Crystal record: PbCd2Te3 (P3m1)

This crystal was built from HgZn2Te3 (P3m1; itself made from ZnTe by substitution) by replacing Zn by Cd, then replacing Hg by Pb.

We optimised the atoms and lattice with plane-wave PBEsol in VASP, keeping the symmetry. We then ran the hybrid HSE06 (VASP) on the result. For comparison we relaxed it with the machine-learned potential PET-OMat-S.

Computing times, on virtual CPUs of a shared server
Method | k-points | One run
PBEsol (VASP) | 6×6×2 | 63 s on 1 CPU
LAK (VASP) | 6×6×2 | 2.7 min on 2 CPUs
HSE06 (VASP) | 4×4×1 | 5 min on 1 CPU
PET-OMat-S | n/a | under 1 s on 1 CPU
One run is the wall time to compute the 6-atom cell from scratch, at fixed geometry with those k-points, plus any analysis of its bands, orbitals and charges, which differs between methods.

A machine-learned potential finds that this structure, once disturbed, distorts and gains at least 50 meV per atom. The HSE06 k-mesh misses a band edge, which was reached by a step of 0.34 eV along the PBEsol bands. Spin-orbit coupling is left out of the properties listed below, though the crystal holds Pb and Te.

data_PbCd2Te3
_symmetry_space_group_name_H-M 'P3m1'
_symmetry_Int_Tables_number 156
_cell_length_a 4.614
_cell_length_b 4.614
_cell_length_c 12.306
_cell_angle_alpha 90
_cell_angle_beta 90
_cell_angle_gamma 120
loop_
_atom_site_label
_atom_site_fract_x
_atom_site_fract_y
_atom_site_fract_z
Cd1 0 0 0.5147
Cd2 0.6667 0.3333 0.816
Te1 0 0 0.2826
Te2 0.6667 0.3333 0.5848
Te3 0.3333 0.6667 0.8915
Pb1 0.3333 0.6667 0.1603

At 0 K, PBEsol finds a vibration that is very soft or unstable.

Band gap (eV): PBEsol gives 0.95, HSE06 gives 1.64
Formation energy (eV/atom): PBEsol gives −0.267, PET-OMat-S gives −0.372
Volume per atom (Å³): PBEsol gives 37.81, PET-OMat-S gives 40.13
Harmonic-mean electron mass (m_e): PBEsol gives 0.184

In PBEsol the gap is indirect; the valence edge is mainly Te p; the conduction edge is mainly Cd s and Te s. LAK in the program VASP disagrees on the formation energy, giving −0.515 eV/atom.